Relaxed structures: CdHg3Te4

The amount of Ga in CdHg3Te4 was varied, by putting it in place of one Hg atom (site 1 of 4) in cells of 64, 32 and 16 atoms. In each cell the atoms and the lattice relaxed.

Ga substituting for Hg (site 1 of 4) in CdHg3Te4 (Pmm2), 8.33% Ga, relaxed in r2SCAN:
32
Lattice="-4.6254 0.001 -6.5122 4.6254 0.001 -6.5122 0 -18.8128 0.0028" pbc="T T T"
Cd -2.283 -7.006 -9.8
Cd 2.283 -7.006 -9.8
Hg -2.277 -2.359 -9.78
Hg 2.277 -2.359 -9.78
Te 0 -16.457 -8.124
Te 0 -11.788 -8.138
Te 0 -7.119 -8.134
Te 0 -2.312 -8.093
Hg 0 -4.727 -6.66
Hg 0 -14.134 -6.476
Hg 0 -9.506 -6.482
Hg 0 -18.734 -6.447
Te -2.425 -4.699 -4.987
Te 2.425 -4.699 -4.987
Te -2.331 -14.094 -4.856
Te 2.331 -14.094 -4.856
Te -2.315 -9.372 -4.843
Te 2.315 -9.372 -4.843
Te -2.323 -0.012 -4.83
Te 2.323 -0.012 -4.83
Cd -2.309 -11.745 -3.261
Cd 2.309 -11.745 -3.261
Hg -2.289 -16.43 -3.243
Hg 2.289 -16.43 -3.243
Te 0 -16.507 -1.578
Te 0 -11.723 -1.622
Te 0 -6.918 -1.601
Te 0 -2.522 -1.572
Hg 0 -14.109 -0.05
Hg 0 -9.382 -0.019
Ga 0 -4.724 -0.045
Hg 0 -0.074 -0.013

Ga substituting for Hg (site 1 of 4) in CdHg3Te4 (Pmm2), 8.33% Ga, relaxed in PBEsol:
32
Lattice="-4.5798 0.0006 -6.4454 4.5798 0.0006 -6.4454 0 -18.6347 0.0016" pbc="T T T"
Hg -2.263 -2.339 -9.682
Hg 2.263 -2.339 -9.682
Te 0 -11.67 -8.06
Te 0 -7.04 -8.055
Te 0 -16.299 -8.043
Te 0 -2.3 -8.02
Hg 0 -4.68 -6.559
Hg 0 -18.577 -6.406
Hg 0 -13.987 -6.42
Hg 0 -9.391 -6.433
Te -2.386 -4.655 -4.921
Te 2.386 -4.655 -4.921
Te -2.304 -13.965 -4.807
Te 2.304 -13.965 -4.807
Te -2.289 -9.291 -4.798
Te 2.289 -9.291 -4.798
Te -2.294 -0.009 -4.785
Te 2.294 -0.009 -4.785
Cd -2.313 -6.952 -3.255
Cd 2.313 -6.952 -3.255
Hg -2.268 -16.281 -3.21
Hg 2.268 -16.281 -3.21
Cd -2.282 -11.639 -3.229
Cd 2.282 -11.639 -3.229
Te 0 -16.345 -1.56
Te 0 -11.614 -1.601
Te 0 -6.875 -1.586
Te 0 -2.467 -1.559
Ga 0 -4.675 -0.05
Hg 0 -13.972 -0.038
Hg 0 -9.291 -0.011
Hg 0 -0.062 -0.001

Ga substituting for Hg (site 1 of 4) in CdHg3Te4 (Pmm2), 16.7% Ga, relaxed in r2SCAN:
16
Lattice="-4.725 0 0 0 0.0093 -6.4801 0 -18.4278 0.0263" pbc="T T T"
Hg 0 -9.199 -6.45
Ga 0 -4.637 -6.438
Hg 0 -0.046 -6.407
Te -2.363 -4.592 -5.064
Te -2.363 -13.794 -4.864
Te -2.363 -9.144 -4.85
Te -2.363 -0.023 -4.831
Hg -2.363 -16.083 -3.174
Cd -2.363 -11.484 -3.227
Cd -2.363 -6.805 -3.25
Hg -2.363 -2.323 -3.185
Te 0 -16.182 -1.596
Te 0 -11.492 -1.643
Te 0 -6.794 -1.62
Te 0 -2.47 -1.557
Hg 0 -13.843 0.019

Ga substituting for Hg (site 1 of 4) in CdHg3Te4 (Pmm2), 16.7% Ga, relaxed in PBEsol:
16
Lattice="-4.6765 0 0 0 0.0048 -6.424 0 -18.2405 0.0135" pbc="T T T"
Hg 0 -13.688 -6.407
Hg 0 -9.101 -6.397
Ga 0 -4.585 -6.396
Hg 0 -0.048 -6.359
Te -2.338 -4.551 -5.011
Te -2.338 -13.661 -4.825
Te -2.338 -9.064 -4.813
Te -2.338 -0.021 -4.793
Hg -2.338 -15.931 -3.155
Cd -2.338 -11.376 -3.198
Cd -2.338 -6.752 -3.224
Hg -2.338 -2.316 -3.176
Te 0 -16.01 -1.588
Te 0 -11.376 -1.629
Te 0 -6.738 -1.614
Te 0 -2.419 -1.561
